Relaxed structures from a DFT study of Y on Mo's site in MoS2 (R3m)

They can include metastable forms and reference structures, such as a clean host or a free molecule. Learned potentials proposed many of the starting structures, and made any amorphous part.

A periodic cell (Mo15S32Y, charge -1), relaxed in r2SCAN+rVV10:
48
Lattice="6.3508 -3.6667 -6.1949 0 7.3333 -6.1949 6.3508 3.6667 6.1949" pbc="T T T"
S 6.355 -1.604 -7.781
S 4.761 0.976 -7.765
S 7.948 0.977 -7.764
S 3.222 3.632 -7.767
S 9.487 3.631 -7.767
S 6.354 3.665 -7.776
S 1.776 6.309 -7.793
S 10.935 6.31 -7.795
S 4.819 6.402 -7.765
S 7.89 6.402 -7.765
Mo 4.764 -0.814 -6.192
Mo 7.944 -0.813 -6.19
Mo 3.187 1.838 -6.198
Mo 9.521 1.839 -6.196
Mo 6.354 1.867 -6.198
Mo 1.666 4.529 -6.204
Mo 11.042 4.53 -6.205
Mo 4.794 4.57 -6.206
Mo 7.915 4.571 -6.206
Y 0.003 7.327 -6.194
Mo 3.267 7.29 -6.198
Mo 9.442 7.29 -6.201
S 6.354 -1.602 -4.6
S 4.761 0.985 -4.624
S 7.948 0.986 -4.623
S 3.225 3.638 -4.635
S 9.484 3.64 -4.635
S 6.355 3.675 -4.631
S 1.783 6.308 -4.603
S 10.926 6.309 -4.604
S 4.822 6.398 -4.638
S 7.889 6.399 -4.639
S 7.94 4.58 -1.551
S 3.162 1.83 -1.53
S 6.353 1.842 -1.549
S 9.546 1.831 -1.532
S 4.768 4.579 -1.549
S 6.354 7.341 -1.541
Mo 6.354 -0.002 -0.006
Mo 4.758 2.747 0.005
Mo 7.949 2.747 0.004
Mo 6.354 5.501 0.001
S 3.16 1.825 1.533
S 9.547 1.826 1.531
S 6.354 7.352 1.524
S 6.355 1.836 1.553
S 4.768 4.585 1.557
S 7.941 4.585 1.555

A periodic cell (Mo15S32Y, charge +1), relaxed in r2SCAN+rVV10:
48
Lattice="6.3508 -3.6667 -6.1949 0 7.3333 -6.1949 6.3508 3.6667 6.1949" pbc="T T T"
S 6.355 -1.62 -7.768
S 4.755 0.963 -7.755
S 7.954 0.963 -7.755
S 3.254 3.621 -7.786
S 9.455 3.621 -7.789
S 6.353 3.661 -7.772
S 1.8 6.3 -7.792
S 10.91 6.302 -7.793
Mo 4.751 -0.834 -6.187
Mo 7.959 -0.835 -6.187
Mo 3.172 1.841 -6.197
Mo 6.354 1.856 -6.196
Mo 1.749 4.52 -6.2
Mo 10.959 4.519 -6.203
Mo 4.793 4.575 -6.203
Mo 7.915 4.576 -6.205
Mo 3.296 7.314 -6.202
Mo 6.354 7.32 -6.2
Mo 9.408 7.312 -6.206
S 6.355 -1.616 -4.607
S 4.753 0.975 -4.629
S 7.958 0.975 -4.63
S 3.257 3.624 -4.613
S 9.452 3.625 -4.616
S 6.355 3.67 -4.63
S 1.814 6.294 -4.6
S 10.891 6.293 -4.603
S 4.83 6.402 -4.624
S 7.879 6.4 -4.625
S 4.827 -0.933 -1.58
S 7.879 -0.934 -1.584
S 4.778 4.593 -1.558
S 7.932 4.593 -1.557
S 3.175 1.829 -1.548
S 6.354 1.846 -1.544
S 9.535 1.829 -1.548
S 6.355 7.402 -1.52
Mo 4.75 2.761 -0.001
Mo 7.959 2.76 -0.001
Mo 3.186 5.508 -0.004
Mo 6.355 5.53 -0.007
Y 6.355 10.962 0.011
S 3.182 1.825 1.546
S 6.355 1.844 1.539
S 9.528 1.823 1.544
S 6.352 7.414 1.501
S 4.781 4.598 1.555
S 7.928 4.597 1.555

A periodic cell (Mo15S32Y, charge +1, atomic moments summing to 1.7 μB), relaxed in r2SCAN+rVV10:
48
Lattice="6.3508 -3.6667 -6.1949 0 7.3333 -6.1949 6.3508 3.6667 6.1949" pbc="T T T"
Y 6.352 3.658 -12.359
S 6.352 -1.601 -7.761
S 3.222 3.627 -7.753
S 9.483 3.628 -7.752
S 6.352 3.661 -7.753
S 1.784 6.308 -7.776
S 10.923 6.31 -7.778
S 4.827 6.396 -7.759
S 7.879 6.397 -7.757
S 4.753 0.98 -7.743
S 7.951 0.982 -7.744
Mo 4.757 -0.8 -6.169
Mo 7.946 -0.799 -6.171
Mo 3.169 1.835 -6.177
Mo 9.535 1.834 -6.178
Mo 6.352 1.86 -6.176
Mo 1.677 4.518 -6.183
Mo 11.027 4.519 -6.184
Mo 4.791 4.574 -6.186
Mo 7.913 4.574 -6.186
Mo 3.286 7.272 -6.183
Mo 6.351 7.336 -6.182
Mo 9.42 7.274 -6.184
S 6.353 -1.595 -4.577
S 4.75 0.991 -4.603
S 7.955 0.991 -4.603
S 3.225 3.634 -4.61
S 9.479 3.634 -4.611
S 6.352 3.672 -4.612
S 1.797 6.303 -4.579
S 10.907 6.303 -4.578
S 4.828 6.395 -4.607
S 7.877 6.396 -4.608
S 3.154 1.827 -1.513
S 6.352 1.84 -1.54
S 9.548 1.828 -1.513
S 4.773 4.572 -1.538
S 7.932 4.573 -1.537
S 6.352 7.343 -1.525
Mo 4.759 2.742 0.021
Mo 7.944 2.743 0.022
Mo 6.351 5.506 0.016
S 6.351 7.353 1.547
S 3.157 1.822 1.55
S 6.351 1.836 1.577
S 9.545 1.823 1.551
S 4.774 4.576 1.577
S 7.93 4.577 1.577

A periodic cell (Mo15S32Y, atomic moments summing to 0.9 μB), relaxed in r2SCAN+rVV10:
48
Lattice="6.3508 -3.6667 -6.1949 0 7.3333 -6.1949 6.3508 3.6667 6.1949" pbc="T T T"
S 6.355 -1.609 -7.779
S 4.759 0.973 -7.759
S 7.951 0.973 -7.759
S 3.235 3.626 -7.777
S 9.473 3.626 -7.778
S 6.354 3.665 -7.771
S 1.789 6.303 -7.797
S 10.922 6.303 -7.798
Mo 4.761 -0.821 -6.19
Mo 7.949 -0.822 -6.19
Mo 3.181 1.841 -6.196
Mo 9.528 1.841 -6.196
Mo 6.354 1.864 -6.195
Mo 1.707 4.524 -6.202
Mo 11.001 4.523 -6.204
Mo 4.79 4.574 -6.204
Mo 7.919 4.575 -6.205
Mo 3.283 7.303 -6.202
Mo 6.354 7.325 -6.2
Mo 9.424 7.301 -6.204
S 6.354 -1.611 -4.605
S 4.757 0.98 -4.625
S 7.952 0.98 -4.626
S 3.238 3.632 -4.621
S 9.47 3.633 -4.623
S 6.355 3.676 -4.631
S 1.796 6.302 -4.602
S 10.911 6.301 -4.604
S 4.824 6.401 -4.631
S 7.885 6.4 -4.631
S 4.823 -0.932 -1.576
S 7.885 -0.933 -1.578
S 4.772 4.586 -1.552
S 7.937 4.586 -1.552
S 3.168 1.829 -1.54
S 6.354 1.843 -1.545
S 9.542 1.83 -1.54
S 6.355 7.366 -1.531
Mo 4.752 2.752 0.003
Mo 7.956 2.752 0.002
Mo 6.354 5.513 0
Y 6.354 10.978 -0.001
S 3.168 1.824 1.538
S 6.355 1.839 1.546
S 9.541 1.823 1.537
S 6.353 7.377 1.516
S 4.773 4.589 1.557
S 7.936 4.589 1.557

A periodic cell (Mo15S32Y, atomic moments summing to 2.5 μB), relaxed in r2SCAN+rVV10:
48
Lattice="6.3508 -3.6667 -6.1949 0 7.3333 -6.1949 6.3508 3.6667 6.1949" pbc="T T T"
Y 6.355 3.667 -12.383
S 6.354 -1.613 -7.804
S 4.758 0.973 -7.765
S 7.951 0.974 -7.765
S 3.223 3.635 -7.771
S 9.485 3.636 -7.771
S 6.354 3.664 -7.77
S 1.778 6.316 -7.81
S 10.932 6.317 -7.811
Mo 4.754 -0.808 -6.194
Mo 7.954 -0.808 -6.194
Mo 3.177 1.838 -6.197
Mo 6.354 1.858 -6.197
Mo 1.679 4.524 -6.2
Mo 11.029 4.524 -6.201
Mo 4.792 4.576 -6.201
Mo 7.917 4.576 -6.202
Mo 3.281 7.285 -6.201
Mo 9.428 7.285 -6.202
S 6.354 -1.609 -4.582
S 4.756 0.979 -4.625
S 7.953 0.979 -4.625
S 3.225 3.638 -4.627
S 9.484 3.638 -4.628
S 6.355 3.669 -4.631
S 1.788 6.31 -4.583
S 10.921 6.31 -4.584
S 4.822 6.399 -4.623
S 7.887 6.399 -4.624
S 4.821 -0.934 -1.579
S 7.888 -0.934 -1.579
S 6.354 1.839 -1.559
S 4.774 4.579 -1.557
S 7.934 4.579 -1.556
S 3.163 1.831 -1.535
S 9.545 1.831 -1.536
S 6.354 7.351 -1.54
Mo 6.354 0 -0.003
Mo 4.767 2.749 0
Mo 7.942 2.749 0
Mo 3.181 5.505 -0.003
Mo 6.354 5.508 -0.002
S 3.163 1.827 1.531
S 9.546 1.826 1.53
S 6.354 7.359 1.526
S 6.355 1.837 1.558
S 4.775 4.581 1.557
S 7.934 4.581 1.557

A periodic cell (Mo15S32Y, charge -3), relaxed in r2SCAN+rVV10:
48
Lattice="6.3508 -3.6667 -6.1949 0 7.3333 -6.1949 6.3508 3.6667 6.1949" pbc="T T T"
S 6.351 -1.65 -7.835
S 6.351 3.665 -7.79
S 1.75 6.326 -7.827
S 10.956 6.328 -7.826
Mo 4.751 -0.838 -6.211
Mo 7.952 -0.837 -6.211
Mo 3.194 1.842 -6.217
Mo 9.509 1.842 -6.218
Mo 6.351 1.856 -6.22
Mo 1.654 4.531 -6.21
Mo 11.048 4.532 -6.21
Mo 4.786 4.57 -6.217
Mo 7.916 4.57 -6.217
Y 0.001 7.333 -6.192
Mo 3.253 7.303 -6.207
Mo 6.352 7.314 -6.212
Mo 9.45 7.303 -6.207
S 6.351 3.664 -4.651
S 6.351 -1.629 -4.575
S 4.764 0.96 -4.648
S 7.939 0.961 -4.648
S 3.215 3.641 -4.647
S 9.487 3.641 -4.647
S 1.762 6.315 -4.577
S 10.94 6.316 -4.576
S 4.805 6.395 -4.647
S 7.898 6.396 -4.647
S 4.798 -0.932 -1.58
S 7.906 -0.932 -1.58
S 6.351 1.829 -1.565
S 1.588 4.618 -1.589
S 4.764 4.582 -1.567
S 7.939 4.583 -1.567
S 11.114 4.617 -1.588
S 3.144 7.315 -1.587
S 9.559 7.314 -1.586
S 3.164 1.823 -1.548
S 9.538 1.823 -1.548
S 6.351 7.351 -1.549
Mo 4.76 2.747 -0.015
Mo 7.942 2.747 -0.015
Mo 6.351 5.505 -0.016
S 3.162 1.825 1.516
S 6.351 1.83 1.536
S 9.54 1.826 1.516
S 4.76 4.585 1.533
S 7.942 4.585 1.533
S 6.351 7.351 1.514

A periodic cell (Mo15S32Y, charge -2, atomic moments summing to 0.8 μB), relaxed in r2SCAN+rVV10:
48
Lattice="6.3508 -3.6667 -6.1949 0 7.3333 -6.1949 6.3508 3.6667 6.1949" pbc="T T T"
S 6.354 -1.616 -7.815
S 4.763 0.97 -7.772
S 7.945 0.97 -7.77
S 3.218 3.64 -7.773
S 9.489 3.64 -7.771
S 6.354 3.667 -7.778
S 1.77 6.316 -7.818
S 10.939 6.316 -7.822
Mo 4.758 -0.824 -6.205
Mo 7.947 -0.822 -6.202
Mo 3.191 1.843 -6.204
Mo 9.515 1.843 -6.201
Mo 6.353 1.864 -6.204
Mo 1.66 4.533 -6.209
Mo 11.046 4.532 -6.209
Mo 4.791 4.572 -6.207
Mo 7.915 4.572 -6.207
Mo 3.261 7.298 -6.204
Mo 6.354 7.325 -6.204
Mo 9.446 7.299 -6.208
S 6.351 -1.621 -4.597
S 4.762 0.97 -4.634
S 7.943 0.972 -4.631
S 3.218 3.643 -4.639
S 9.489 3.645 -4.637
S 6.353 3.671 -4.635
S 1.768 6.317 -4.598
S 10.94 6.319 -4.6
S 4.812 6.4 -4.64
S 7.897 6.401 -4.641
S 4.812 -0.931 -1.573
S 7.895 -0.933 -1.574
S 6.352 1.837 -1.555
S 4.765 4.584 -1.554
S 7.94 4.584 -1.556
S 3.165 1.831 -1.54
S 9.54 1.83 -1.543
S 6.353 7.345 -1.546
Mo 4.76 2.749 -0.003
Mo 7.945 2.749 -0.005
Mo 6.353 5.505 -0.005
S 3.159 1.825 1.524
S 6.354 1.835 1.547
S 9.546 1.825 1.521
S 4.765 4.587 1.549
S 7.942 4.586 1.547
S 6.354 7.356 1.519
Y 6.354 3.664 6.178

A periodic cell (Mo31S64Y, charge -1), relaxed in r2SCAN+rVV10:
96
Lattice="-12.7017 0 0 -6.3508 -11 0 -6.3508 -3.6667 12.3898" pbc="T T T"
Y -6.352 -10.996 0.009
Mo -14.291 -8.246 0.001
Mo -11.113 -8.246 0.001
Mo -7.947 -8.149 0.001
Mo -4.755 -8.148 0.001
Mo -12.702 -5.494 0
Mo -6.35 -5.463 -0.001
Mo -11.036 -2.8 -0.001
Mo -1.665 -2.8 0
Mo -9.439 -0.036 0
Mo -3.262 -0.034 0
S -15.889 -9.169 1.533
S -9.516 -9.168 1.534
S -12.702 -3.649 1.533
S -12.702 -9.158 1.555
S -6.351 -8.946 1.599
S -14.286 -6.414 1.555
S -11.117 -6.413 1.555
S -7.949 -6.353 1.563
S -4.752 -6.354 1.563
S -9.483 -3.697 1.562
S -6.351 -3.66 1.572
S -3.218 -3.698 1.562
S -10.928 -1.018 1.598
S -1.774 -1.019 1.601
S -7.884 -0.931 1.562
S -4.817 -0.93 1.562
S -19.052 -10.996 4.633
S -15.875 -10.997 4.636
S -12.702 -10.996 4.638
S -9.528 -10.997 4.636
S -17.465 -8.243 4.636
S -14.291 -8.247 4.633
S -11.112 -8.247 4.634
S -7.938 -8.243 4.637
S -15.878 -5.495 4.638
S -12.701 -5.493 4.634
S -9.525 -5.495 4.638
S -6.351 -5.495 4.642
S -14.291 -2.746 4.637
S -11.112 -2.746 4.636
S -7.939 -2.745 4.642
S -4.763 -2.745 4.642
Mo -19.052 -12.83 6.189
Mo -15.877 -12.828 6.193
Mo -12.702 -12.828 6.196
Mo -9.526 -12.829 6.193
Mo -17.464 -10.079 6.188
Mo -14.29 -10.079 6.19
Mo -11.114 -10.079 6.19
Mo -7.939 -10.079 6.189
Mo -15.877 -7.329 6.19
Mo -12.702 -7.329 6.186
Mo -9.526 -7.329 6.19
Mo -6.351 -7.329 6.193
Mo -14.289 -4.579 6.19
Mo -11.114 -4.579 6.19
Mo -7.939 -4.579 6.196
Mo -4.762 -4.579 6.196
S -19.052 -10.995 7.742
S -15.877 -10.994 7.747
S -12.702 -10.991 7.745
S -9.527 -10.994 7.747
S -17.464 -8.246 7.746
S -14.288 -8.245 7.741
S -11.116 -8.245 7.741
S -7.94 -8.246 7.746
S -15.873 -5.498 7.745
S -12.701 -5.498 7.741
S -9.53 -5.498 7.745
S -14.288 -2.746 7.747
S -11.115 -2.746 7.747
S -6.351 -5.497 7.751
S -7.939 -2.745 7.751
S -4.763 -2.745 7.751
S -19.053 -12.823 10.835
S -12.701 -12.62 10.8
S -20.636 -10.081 10.835
S -17.469 -10.081 10.835
S -14.298 -10.023 10.826
S -11.105 -10.023 10.826
S -15.834 -7.363 10.825
S -9.568 -7.363 10.825
S -12.701 -7.328 10.816
S -17.287 -4.68 10.799
S -8.117 -4.681 10.797
S -14.237 -4.597 10.825
S -11.165 -4.597 10.825
S -22.24 -12.834 10.858
S -15.867 -12.834 10.858
S -19.053 -7.317 10.857
Mo -19.052 -14.663 12.388
Mo -15.875 -9.16 12.388
Mo -9.527 -9.161 12.388
Mo -14.262 -6.426 12.388
Mo -11.14 -6.426 12.388

A periodic cell (Mo31S64Y, charge -3), relaxed in r2SCAN+rVV10:
96
Lattice="-12.7017 0 0 -6.3508 -11 0 -6.3508 -3.6667 12.3898" pbc="T T T"
Y -19.053 -10.995 0.021
Mo -14.29 -8.247 0.006
Mo -11.114 -8.247 0.006
Mo -7.952 -8.169 0.008
Mo -4.75 -8.169 0.009
Mo -12.702 -5.496 0.006
Mo -9.513 -5.488 0.003
Mo -6.351 -5.474 0.004
Mo -3.189 -5.489 0.004
Mo -11.053 -2.796 0.008
Mo -7.918 -2.758 0.004
Mo -4.785 -2.759 0.004
Mo -1.649 -2.797 0.008
Mo -9.453 -0.024 0.009
Mo -6.352 -0.012 0.004
Mo -3.25 -0.025 0.008
S -15.885 -9.169 1.542
S -9.518 -9.169 1.541
S -12.702 -3.654 1.541
S -12.702 -9.165 1.557
S -6.35 -8.975 1.643
S -14.29 -6.413 1.557
S -11.113 -6.413 1.556
S -7.944 -6.373 1.57
S -4.757 -6.372 1.569
S -9.493 -3.688 1.57
S -6.351 -3.665 1.571
S -3.208 -3.69 1.568
S -10.951 -1.007 1.643
S -1.748 -1.007 1.641
S -7.9 -0.93 1.57
S -4.802 -0.93 1.569
S -19.052 -10.997 4.63
S -15.875 -10.998 4.636
S -12.701 -10.997 4.635
S -9.527 -10.998 4.635
S -17.463 -8.246 4.636
S -14.289 -8.248 4.632
S -11.112 -8.248 4.632
S -7.939 -8.246 4.635
S -15.877 -5.497 4.635
S -12.701 -5.497 4.632
S -9.526 -5.498 4.636
S -6.35 -5.497 4.639
S -14.289 -2.749 4.635
S -11.113 -2.749 4.635
S -7.938 -2.748 4.639
S -4.763 -2.748 4.639
Mo -15.877 -12.831 6.192
Mo -12.702 -12.83 6.194
Mo -9.527 -12.831 6.192
Mo -17.465 -10.081 6.19
Mo -14.289 -10.08 6.19
Mo -11.114 -10.08 6.19
Mo -7.939 -10.081 6.19
Mo -15.876 -7.33 6.19
Mo -12.701 -7.331 6.187
Mo -9.528 -7.331 6.19
Mo -6.351 -7.33 6.191
Mo -14.289 -4.582 6.19
Mo -11.115 -4.581 6.19
Mo -7.94 -4.581 6.195
Mo -4.762 -4.582 6.194
Mo -12.702 -1.831 6.19
S -19.052 -10.997 7.746
S -15.877 -10.997 7.749
S -12.702 -10.993 7.746
S -9.526 -10.997 7.749
S -17.464 -8.247 7.748
S -14.287 -8.247 7.745
S -11.116 -8.247 7.745
S -7.939 -8.248 7.748
S -15.873 -5.5 7.746
S -12.702 -5.5 7.745
S -9.531 -5.5 7.746
S -14.289 -2.748 7.748
S -11.114 -2.748 7.749
S -6.351 -5.497 7.753
S -7.938 -2.748 7.754
S -4.764 -2.748 7.753
S -19.052 -12.831 10.844
S -12.7 -12.656 10.773
S -20.64 -10.081 10.844
S -17.464 -10.081 10.844
S -14.293 -10.044 10.83
S -11.108 -10.043 10.831
S -15.847 -7.351 10.83
S -9.555 -7.353 10.832
S -12.702 -7.331 10.827
S -17.313 -4.666 10.774
S -8.087 -4.666 10.775
S -14.255 -4.595 10.832
S -11.148 -4.595 10.832
S -22.237 -12.837 10.864
S -15.867 -12.837 10.864
S -19.052 -7.319 10.864

A periodic cell (Mo31S64Y, charge -2, atomic moments summing to 0.8 μB), relaxed in r2SCAN+rVV10:
96
Lattice="-12.7017 0 0 -6.3508 -11 0 -6.3508 -3.6667 12.3898" pbc="T T T"
Y -6.351 -10.996 0.007
Mo -14.29 -8.246 0.003
Mo -11.114 -8.246 0.002
Mo -7.951 -8.158 0.002
Mo -4.752 -8.157 0.002
Mo -12.702 -5.496 0.002
Mo -9.521 -5.492 0
Mo -6.351 -5.468 0
Mo -3.181 -5.492 0.001
Mo -11.045 -2.8 0.002
Mo -7.915 -2.759 0
Mo -4.786 -2.759 0
Mo -1.657 -2.8 0.002
Mo -9.444 -0.029 0.002
Mo -6.351 -0.002 0
Mo -3.257 -0.028 0.002
S -15.888 -9.168 1.536
S -9.517 -9.168 1.536
S -12.702 -3.651 1.536
S -12.702 -9.16 1.556
S -6.351 -8.958 1.615
S -14.288 -6.413 1.556
S -11.116 -6.413 1.556
S -7.947 -6.362 1.565
S -4.756 -6.361 1.565
S -9.488 -3.693 1.564
S -6.351 -3.662 1.57
S -3.214 -3.693 1.565
S -10.938 -1.014 1.614
S -1.763 -1.013 1.616
S -7.891 -0.931 1.565
S -4.809 -0.93 1.565
S -19.053 -10.996 4.628
S -15.876 -10.997 4.633
S -12.702 -10.997 4.634
S -9.528 -10.997 4.633
S -17.465 -8.244 4.633
S -14.291 -8.247 4.63
S -11.113 -8.247 4.63
S -7.939 -8.245 4.634
S -15.878 -5.496 4.635
S -12.702 -5.494 4.63
S -9.526 -5.496 4.635
S -6.351 -5.496 4.638
S -14.291 -2.747 4.633
S -11.113 -2.747 4.634
S -7.938 -2.747 4.638
S -4.764 -2.747 4.638
Mo -19.053 -12.829 6.186
Mo -15.877 -12.83 6.19
Mo -12.702 -12.829 6.193
Mo -9.526 -12.83 6.19
Mo -17.465 -10.08 6.186
Mo -14.289 -10.079 6.187
Mo -11.114 -10.079 6.187
Mo -7.939 -10.08 6.186
Mo -15.877 -7.33 6.187
Mo -12.702 -7.33 6.183
Mo -9.527 -7.33 6.187
Mo -6.351 -7.33 6.19
Mo -14.289 -4.58 6.187
Mo -11.114 -4.58 6.187
Mo -7.939 -4.58 6.193
Mo -4.762 -4.58 6.193
S -19.053 -10.996 7.741
S -15.877 -10.995 7.745
S -12.702 -10.991 7.743
S -9.527 -10.995 7.745
S -17.464 -8.247 7.744
S -14.288 -8.245 7.74
S -11.116 -8.245 7.74
S -7.94 -8.247 7.745
S -15.873 -5.499 7.743
S -12.702 -5.499 7.74
S -9.531 -5.499 7.743
S -14.289 -2.747 7.745
S -11.115 -2.747 7.745
S -6.351 -5.497 7.75
S -7.939 -2.746 7.75
S -4.763 -2.746 7.75
S -19.053 -12.826 10.837
S -12.702 -12.631 10.784
S -20.638 -10.081 10.838
S -17.468 -10.08 10.837
S -14.297 -10.031 10.826
S -11.107 -10.03 10.827
S -15.84 -7.358 10.826
S -9.564 -7.359 10.827
S -12.702 -7.329 10.821
S -17.295 -4.676 10.784
S -8.108 -4.676 10.782
S -14.244 -4.597 10.826
S -11.159 -4.596 10.826
S -22.238 -12.834 10.859
S -15.869 -12.834 10.858
S -19.053 -7.319 10.858

A periodic cell (Mo15S32Y, charge +1, net moment 2 μB), relaxed in HSE06:
48
Lattice="6.3508 -3.6667 -6.1949 0 7.3333 -6.1949 6.3508 3.6667 6.1949" pbc="T T T"
Y 6.351 3.653 -12.364
S 1.796 6.302 -7.759
S 10.909 6.303 -7.76
S 6.352 -1.591 -7.743
S 4.753 0.987 -7.73
S 7.95 0.988 -7.73
S 3.227 3.624 -7.737
S 9.477 3.624 -7.738
S 6.352 3.663 -7.735
S 4.832 6.394 -7.74
S 7.872 6.395 -7.739
Mo 4.76 -0.779 -6.172
Mo 7.944 -0.778 -6.173
Mo 3.176 1.834 -6.176
Mo 9.528 1.835 -6.177
Mo 6.353 1.865 -6.176
Mo 1.695 4.508 -6.183
Mo 11.009 4.508 -6.184
Mo 4.792 4.57 -6.184
Mo 7.914 4.57 -6.184
Mo 3.304 7.264 -6.182
Mo 6.353 7.338 -6.181
Mo 9.402 7.265 -6.184
S 6.353 -1.587 -4.601
S 4.751 0.994 -4.617
S 7.953 0.995 -4.617
S 3.23 3.628 -4.622
S 9.475 3.629 -4.623
S 6.353 3.672 -4.629
S 1.807 6.297 -4.601
S 10.897 6.297 -4.6
S 4.834 6.392 -4.623
S 7.871 6.392 -4.624
S 3.151 1.825 -1.49
S 6.351 1.843 -1.52
S 9.551 1.826 -1.49
S 4.771 4.575 -1.516
S 7.933 4.576 -1.516
S 6.351 7.349 -1.499
Mo 4.761 2.745 0.021
Mo 7.943 2.745 0.022
Mo 6.352 5.498 0.019
S 3.151 1.819 1.526
S 9.551 1.82 1.526
S 6.351 7.357 1.522
S 6.352 1.838 1.56
S 4.772 4.578 1.559
S 7.932 4.578 1.559

A periodic cell (Mo15S32Y, charge -1), relaxed in HSE06:
48
Lattice="6.3508 -3.6667 -6.1949 0 7.3333 -6.1949 6.3508 3.6667 6.1949" pbc="T T T"
S 6.354 -1.594 -7.76
S 6.354 3.667 -7.756
S 1.787 6.305 -7.773
S 10.923 6.306 -7.775
S 4.758 0.981 -7.745
S 7.95 0.981 -7.745
S 3.221 3.632 -7.746
S 9.487 3.631 -7.746
S 4.823 6.403 -7.745
S 7.885 6.402 -7.746
Mo 4.762 -0.807 -6.194
Mo 7.947 -0.807 -6.193
Mo 3.187 1.838 -6.196
Mo 9.522 1.838 -6.196
Mo 6.355 1.869 -6.198
Mo 1.665 4.524 -6.202
Mo 11.044 4.524 -6.203
Mo 4.795 4.569 -6.204
Mo 7.915 4.57 -6.204
Mo 3.276 7.288 -6.198
Mo 9.433 7.289 -6.201
S 3.225 3.636 -4.653
S 9.484 3.637 -4.654
S 4.825 6.398 -4.656
S 7.885 6.399 -4.657
S 6.354 -1.594 -4.626
S 4.759 0.987 -4.643
S 7.95 0.987 -4.643
S 6.355 3.674 -4.65
S 1.792 6.304 -4.625
S 10.916 6.304 -4.625
S 3.162 1.83 -1.512
S 6.353 1.843 -1.531
S 9.545 1.831 -1.514
S 4.768 4.581 -1.531
S 7.94 4.581 -1.532
S 6.354 7.34 -1.522
Mo 6.355 -0.001 -0.005
Mo 4.76 2.747 0.004
Mo 7.948 2.748 0.003
Mo 6.355 5.498 0.001
Y 6.354 10.986 -0.002
S 3.16 1.824 1.513
S 6.355 1.838 1.536
S 9.547 1.824 1.511
S 4.768 4.584 1.538
S 7.941 4.583 1.537
S 6.354 7.349 1.508

A periodic cell (Mo15S32Y, charge -2, net moment 1 μB), relaxed in HSE06:
48
Lattice="6.3508 -3.6667 -6.1949 0 7.3333 -6.1949 6.3508 3.6667 6.1949" pbc="T T T"
S 6.354 -1.615 -7.796
S 4.763 0.971 -7.753
S 7.944 0.971 -7.751
S 3.218 3.641 -7.754
S 9.488 3.641 -7.752
S 6.353 3.667 -7.759
S 1.769 6.317 -7.799
S 10.939 6.317 -7.803
S 7.895 6.401 -7.75
S 4.812 6.403 -7.749
Mo 4.758 -0.824 -6.205
Mo 7.948 -0.823 -6.202
Mo 3.192 1.842 -6.204
Mo 9.516 1.842 -6.201
Mo 6.354 1.863 -6.204
Mo 1.661 4.532 -6.209
Mo 11.047 4.531 -6.209
Mo 4.791 4.571 -6.207
Mo 7.916 4.571 -6.207
Mo 3.261 7.297 -6.204
Mo 6.354 7.324 -6.204
Mo 9.446 7.298 -6.208
S 4.762 0.97 -4.653
S 7.943 0.972 -4.65
S 3.218 3.643 -4.658
S 9.489 3.645 -4.656
S 6.353 3.671 -4.654
S 4.812 6.4 -4.66
S 7.897 6.401 -4.66
S 6.351 -1.621 -4.616
S 1.768 6.317 -4.617
S 10.94 6.319 -4.619
S 3.164 1.831 -1.521
S 6.351 1.838 -1.536
S 9.54 1.83 -1.524
S 4.765 4.585 -1.535
S 7.939 4.585 -1.537
S 6.352 7.346 -1.526
Mo 4.76 2.748 -0.003
Mo 7.946 2.749 -0.005
Mo 6.353 5.504 -0.005
S 3.159 1.825 1.505
S 6.354 1.835 1.528
S 9.546 1.825 1.502
S 4.765 4.587 1.53
S 7.942 4.586 1.528
S 6.354 7.356 1.5
Y 6.354 3.663 6.178

A periodic cell (Mo15S32Y, charge -3), relaxed in HSE06:
48
Lattice="6.3508 -3.6667 -6.1949 0 7.3333 -6.1949 6.3508 3.6667 6.1949" pbc="T T T"
S 6.35 -1.645 -7.816
S 4.761 0.953 -7.761
S 7.941 0.953 -7.761
S 3.209 3.645 -7.76
S 9.493 3.646 -7.76
S 6.351 3.665 -7.766
S 1.751 6.324 -7.808
S 10.952 6.325 -7.808
S 4.799 6.403 -7.753
S 7.904 6.403 -7.753
Mo 4.741 -0.838 -6.212
Mo 7.961 -0.838 -6.211
Mo 3.192 1.84 -6.216
Mo 9.511 1.84 -6.216
Mo 6.352 1.853 -6.218
Mo 1.651 4.522 -6.211
Mo 11.052 4.523 -6.211
Mo 4.786 4.569 -6.216
Mo 7.918 4.569 -6.215
Mo 3.257 7.311 -6.209
Mo 6.352 7.319 -6.212
Mo 9.447 7.312 -6.209
S 4.761 0.96 -4.667
S 7.941 0.96 -4.667
S 3.215 3.639 -4.666
S 9.488 3.639 -4.666
S 6.352 3.663 -4.669
S 4.806 6.398 -4.668
S 7.898 6.398 -4.668
S 6.351 -1.626 -4.596
S 1.767 6.312 -4.599
S 10.937 6.313 -4.599
S 3.168 1.828 -1.532
S 6.35 1.832 -1.547
S 9.532 1.828 -1.532
S 4.763 4.584 -1.549
S 7.939 4.584 -1.549
S 6.351 7.345 -1.531
Y 0.002 0 0.002
Mo 4.763 2.749 -0.015
Mo 7.939 2.749 -0.016
Mo 6.351 5.499 -0.016
S 3.166 1.828 1.497
S 6.351 1.832 1.518
S 9.536 1.828 1.496
S 4.761 4.585 1.516
S 7.942 4.585 1.516
S 6.351 7.346 1.494
